Relaxed structures: C5H6IN3O2

Hydrostatic pressure was applied to C5H6IN3O2. The atoms and the lattice relaxed at each pressure.

C5H6IN3O2 (P212121), relaxed in r2SCAN+D3(BJ):
{"group": "P2_12_12_1", "cell": {"a": 6.717, "b": 8.968, "c": 13.615}, "sites": [["C", "4a", 0.067, 0.5523, 0.3709], ["C", "4a", 0.1001, 0.2922, 0.8177], ["C", "4a", 0.1177, 0.3479, 0.9119], ["C", "4a", 0.2138, 0.5728, 0.4395], ["C", "4a", 0.2477, 0.684, 0.2471], ["H", "4a", 0.0017, 0.8283, 0.5364], ["H", "4a", 0.0249, 0.0873, 0.2714], ["H", "4a", 0.0708, 0.9947, 0.1135], ["H", "4a", 0.1314, 0.6973, 0.1099], ["H", "4a", 0.1358, 0.2171, 0.6265], ["H", "4a", 0.1959, 0.5294, 0.5128], ["I", "4a", 0.2256, 0.0743, 0.421], ["N", "4a", 0.0722, 0.7048, 0.7066], ["N", "4a", 0.0871, 0.6059, 0.2796], ["N", "4a", 0.2456, 0.7286, 0.1546], ["O", "4a", 0.0658, 0.627, 0.781], ["O", "4a", 0.2172, 0.7102, 0.6518]]}

C5H6IN3O2 (P212121), relaxed in rVV10:
{"group": "P2_12_12_1", "cell": {"a": 6.78, "b": 8.788, "c": 13.691}, "sites": [["C", "4a", 0.0641, 0.5522, 0.3737], ["C", "4a", 0.1006, 0.2927, 0.819], ["C", "4a", 0.119, 0.3482, 0.9137], ["C", "4a", 0.2117, 0.5725, 0.4418], ["C", "4a", 0.2467, 0.6834, 0.2486], ["H", "4a", 0.0007, 0.8294, 0.5347], ["H", "4a", 0.0281, 0.0874, 0.269], ["H", "4a", 0.0743, 0.9951, 0.1099], ["H", "4a", 0.1315, 0.6962, 0.1105], ["H", "4a", 0.1342, 0.2177, 0.6273], ["H", "4a", 0.1937, 0.5291, 0.5155], ["I", "4a", 0.2225, 0.076, 0.4225], ["N", "4a", 0.0733, 0.7065, 0.7063], ["N", "4a", 0.0844, 0.6059, 0.2818], ["N", "4a", 0.246, 0.7277, 0.1554], ["O", "4a", 0.0708, 0.6293, 0.7832], ["O", "4a", 0.219, 0.7113, 0.6505]]}

C5H6IN3O2 (P212121), relaxed in HSE06+D3(BJ):
{"group": "P2_12_12_1", "cell": {"a": 6.711, "b": 9.108, "c": 13.564}, "sites": [["C", "4a", 0.0668, 0.5525, 0.3695], ["C", "4a", 0.1035, 0.2922, 0.8162], ["C", "4a", 0.1198, 0.3477, 0.9102], ["C", "4a", 0.2128, 0.5733, 0.4382], ["C", "4a", 0.2444, 0.6838, 0.2456], ["H", "4a", 0.0001, 0.8287, 0.5381], ["H", "4a", 0.0255, 0.086, 0.273], ["H", "4a", 0.07, 0.9943, 0.1148], ["H", "4a", 0.1267, 0.6974, 0.1087], ["H", "4a", 0.1418, 0.2167, 0.6249], ["H", "4a", 0.1958, 0.5303, 0.5117], ["I", "4a", 0.2241, 0.07, 0.4222], ["N", "4a", 0.068, 0.7055, 0.708], ["N", "4a", 0.0861, 0.6055, 0.2781], ["N", "4a", 0.241, 0.7286, 0.1532], ["O", "4a", 0.0614, 0.6301, 0.7821], ["O", "4a", 0.2109, 0.7099, 0.6531]]}

C5H6IN3O2 (P212121), at 0.5 GPa, relaxed in r2SCAN+D3(BJ):
{"group": "P2_12_12_1", "cell": {"a": 6.683, "b": 8.712, "c": 13.575}, "sites": [["C", "4a", 0.0631, 0.5515, 0.3729], ["C", "4a", 0.0991, 0.2927, 0.8197], ["C", "4a", 0.1182, 0.3492, 0.9143], ["C", "4a", 0.2111, 0.5707, 0.4417], ["C", "4a", 0.2482, 0.6838, 0.2487], ["H", "4a", 0.0016, 0.8299, 0.5337], ["H", "4a", 0.0282, 0.0886, 0.2698], ["H", "4a", 0.0769, 0.9946, 0.1114], ["H", "4a", 0.1306, 0.2185, 0.6272], ["H", "4a", 0.1333, 0.6967, 0.1107], ["H", "4a", 0.1919, 0.5262, 0.5152], ["I", "4a", 0.225, 0.0783, 0.4214], ["N", "4a", 0.0751, 0.7049, 0.7048], ["N", "4a", 0.0847, 0.6063, 0.2813], ["N", "4a", 0.2485, 0.728, 0.1556], ["O", "4a", 0.0705, 0.6259, 0.7798], ["O", "4a", 0.2209, 0.7113, 0.6497]]}

C5H6IN3O2 (P212121), at 0.5 GPa, relaxed in rVV10:
{"group": "P2_12_12_1", "cell": {"a": 6.744, "b": 8.581, "c": 13.635}, "sites": [["C", "4a", 0.0616, 0.5501, 0.3756], ["C", "4a", 0.1001, 0.2929, 0.821], ["C", "4a", 0.1193, 0.3493, 0.9161], ["C", "4a", 0.2101, 0.57, 0.444], ["C", "4a", 0.2467, 0.683, 0.2501], ["H", "4a", 0.0008, 0.8302, 0.532], ["H", "4a", 0.0307, 0.0871, 0.2676], ["H", "4a", 0.0781, 0.9924, 0.1079], ["H", "4a", 0.1314, 0.218, 0.6281], ["H", "4a", 0.1321, 0.6952, 0.1111], ["H", "4a", 0.1914, 0.5251, 0.5178], ["I", "4a", 0.2227, 0.0795, 0.422], ["N", "4a", 0.0754, 0.7063, 0.7047], ["N", "4a", 0.0825, 0.6052, 0.2835], ["N", "4a", 0.2472, 0.7273, 0.1564], ["O", "4a", 0.0738, 0.628, 0.7822], ["O", "4a", 0.2225, 0.7123, 0.6489]]}

C5H6IN3O2 (P212121), at 0.5 GPa, relaxed in HSE06+D3(BJ):
{"group": "P2_12_12_1", "cell": {"a": 6.674, "b": 8.82, "c": 13.514}, "sites": [["C", "4a", 0.0618, 0.5514, 0.3713], ["C", "4a", 0.1026, 0.2933, 0.8185], ["C", "4a", 0.1209, 0.35, 0.9129], ["C", "4a", 0.2089, 0.5704, 0.4405], ["C", "4a", 0.245, 0.6834, 0.2473], ["H", "4a", 0.0006, 0.3314, 0.9651], ["H", "4a", 0.0291, 0.0875, 0.2717], ["H", "4a", 0.0776, 0.994, 0.1129], ["H", "4a", 0.1294, 0.697, 0.1092], ["H", "4a", 0.1351, 0.2187, 0.6257], ["H", "4a", 0.1902, 0.5261, 0.5141], ["I", "4a", 0.2245, 0.0747, 0.4222], ["N", "4a", 0.0715, 0.7059, 0.7057], ["N", "4a", 0.0833, 0.6057, 0.2797], ["N", "4a", 0.2445, 0.7281, 0.1542], ["O", "4a", 0.0667, 0.6282, 0.7801], ["O", "4a", 0.215, 0.7119, 0.6505]]}

C5H6IN3O2 (P212121), at 1 GPa, relaxed in r2SCAN+D3(BJ):
{"group": "P2_12_12_1", "cell": {"a": 6.635, "b": 8.56, "c": 13.516}, "sites": [["C", "4a", 0.0609, 0.5498, 0.3741], ["C", "4a", 0.0986, 0.2923, 0.8212], ["C", "4a", 0.1184, 0.3496, 0.9161], ["C", "4a", 0.2097, 0.5688, 0.4433], ["C", "4a", 0.2481, 0.6838, 0.2496], ["H", "4a", 0.002, 0.8298, 0.5315], ["H", "4a", 0.0306, 0.0881, 0.2693], ["H", "4a", 0.0804, 0.9923, 0.1102], ["H", "4a", 0.128, 0.2185, 0.6276], ["H", "4a", 0.1337, 0.696, 0.1108], ["H", "4a", 0.1898, 0.5231, 0.5169], ["I", "4a", 0.2255, 0.0808, 0.4215], ["N", "4a", 0.0771, 0.704, 0.7036], ["N", "4a", 0.0829, 0.6057, 0.2822], ["N", "4a", 0.2495, 0.7279, 0.1559], ["O", "4a", 0.0728, 0.6238, 0.7791], ["O", "4a", 0.2243, 0.7107, 0.6485]]}

C5H6IN3O2 (P212121), at 1 GPa, relaxed in rVV10:
{"group": "P2_12_12_1", "cell": {"a": 6.713, "b": 8.428, "c": 13.59}, "sites": [["C", "4a", 0.0598, 0.5485, 0.3768], ["C", "4a", 0.0998, 0.2926, 0.8222], ["C", "4a", 0.1197, 0.3496, 0.9177], ["C", "4a", 0.2089, 0.5683, 0.4455], ["C", "4a", 0.2467, 0.6828, 0.251], ["H", "4a", 0.0007, 0.8301, 0.5301], ["H", "4a", 0.0326, 0.0867, 0.2667], ["H", "4a", 0.0808, 0.9905, 0.1066], ["H", "4a", 0.1294, 0.2184, 0.6285], ["H", "4a", 0.1324, 0.6941, 0.1114], ["H", "4a", 0.1897, 0.5225, 0.5195], ["I", "4a", 0.2226, 0.0813, 0.4223], ["N", "4a", 0.077, 0.7062, 0.7039], ["N", "4a", 0.0812, 0.6047, 0.2845], ["N", "4a", 0.2481, 0.7267, 0.1568], ["O", "4a", 0.0759, 0.6273, 0.782], ["O", "4a", 0.225, 0.7125, 0.6481]]}

C5H6IN3O2 (P212121), at 1 GPa, relaxed in HSE06+D3(BJ):
{"group": "P2_12_12_1", "cell": {"a": 6.629, "b": 8.643, "c": 13.466}, "sites": [["C", "4a", 0.0598, 0.5495, 0.3727], ["C", "4a", 0.1017, 0.2932, 0.82], ["C", "4a", 0.1207, 0.3507, 0.9148], ["C", "4a", 0.2078, 0.5683, 0.4421], ["C", "4a", 0.2454, 0.683, 0.2484], ["H", "4a", 0.0001, 0.8318, 0.5327], ["H", "4a", 0.0313, 0.0868, 0.2708], ["H", "4a", 0.081, 0.9916, 0.1116], ["H", "4a", 0.1305, 0.6961, 0.1095], ["H", "4a", 0.1317, 0.219, 0.6263], ["H", "4a", 0.1883, 0.5228, 0.5159], ["I", "4a", 0.225, 0.0776, 0.4224], ["N", "4a", 0.074, 0.7052, 0.7044], ["N", "4a", 0.0818, 0.6048, 0.2808], ["N", "4a", 0.2462, 0.7277, 0.1548], ["O", "4a", 0.0695, 0.6263, 0.7792], ["O", "4a", 0.2187, 0.7116, 0.6491]]}

C5H6IN3O2 (P212121), at 2 GPa, relaxed in r2SCAN+D3(BJ):
{"group": "P2_12_12_1", "cell": {"a": 6.59, "b": 8.277, "c": 13.445}, "sites": [["C", "4a", 0.0569, 0.5477, 0.3759], ["C", "4a", 0.0986, 0.2924, 0.823], ["C", "4a", 0.1198, 0.3501, 0.9187], ["C", "4a", 0.2064, 0.5664, 0.4456], ["C", "4a", 0.2477, 0.6827, 0.2508], ["H", "4a", 0.001, 0.8295, 0.5285], ["H", "4a", 0.0343, 0.0872, 0.2682], ["H", "4a", 0.0862, 0.9899, 0.1082], ["H", "4a", 0.1242, 0.2202, 0.6278], ["H", "4a", 0.1346, 0.6932, 0.1108], ["H", "4a", 0.1854, 0.5197, 0.5195], ["I", "4a", 0.2239, 0.0838, 0.4223], ["N", "4a", 0.0797, 0.7044, 0.7026], ["N", "4a", 0.08, 0.6045, 0.2836], ["N", "4a", 0.2486, 0.274, 0.6562], ["O", "4a", 0.0771, 0.6234, 0.7793], ["O", "4a", 0.2277, 0.7112, 0.647]]}

C5H6IN3O2 (P212121), at 2 GPa, relaxed in rVV10:
{"group": "P2_12_12_1", "cell": {"a": 6.668, "b": 8.174, "c": 13.515}, "sites": [["C", "4a", 0.0559, 0.5466, 0.3785], ["C", "4a", 0.0997, 0.2927, 0.824], ["C", "4a", 0.121, 0.3501, 0.9202], ["C", "4a", 0.2057, 0.5661, 0.4477], ["C", "4a", 0.2463, 0.6822, 0.2521], ["H", "4a", 0.0003, 0.3299, 0.9729], ["H", "4a", 0.0362, 0.0863, 0.2659], ["H", "4a", 0.0865, 0.9882, 0.105], ["H", "4a", 0.1252, 0.2196, 0.6286], ["H", "4a", 0.1339, 0.6919, 0.1112], ["H", "4a", 0.1853, 0.5187, 0.5219], ["I", "4a", 0.2215, 0.0852, 0.4228], ["N", "4a", 0.0782, 0.604, 0.2856], ["N", "4a", 0.079, 0.7063, 0.7025], ["N", "4a", 0.2497, 0.2746, 0.657], ["O", "4a", 0.0799, 0.6273, 0.782], ["O", "4a", 0.2282, 0.7133, 0.6464]]}

C5H6IN3O2 (P212121), at 2 GPa, relaxed in HSE06+D3(BJ):
{"group": "P2_12_12_1", "cell": {"a": 6.565, "b": 8.367, "c": 13.388}, "sites": [["C", "4a", 0.0555, 0.5473, 0.3745], ["C", "4a", 0.1008, 0.2932, 0.822], ["C", "4a", 0.1216, 0.3513, 0.9175], ["C", "4a", 0.2046, 0.5658, 0.4445], ["C", "4a", 0.2457, 0.6823, 0.2496], ["H", "4a", 0.0002, 0.3317, 0.9706], ["H", "4a", 0.0351, 0.0861, 0.27], ["H", "4a", 0.0875, 0.989, 0.1097], ["H", "4a", 0.1263, 0.2207, 0.6264], ["H", "4a", 0.1322, 0.6939, 0.1094], ["H", "4a", 0.1834, 0.5189, 0.5186], ["I", "4a", 0.225, 0.0812, 0.423], ["N", "4a", 0.0774, 0.7047, 0.7029], ["N", "4a", 0.0788, 0.6038, 0.2821], ["N", "4a", 0.2491, 0.7262, 0.1551], ["O", "4a", 0.0743, 0.6249, 0.7788], ["O", "4a", 0.2235, 0.7115, 0.6472]]}
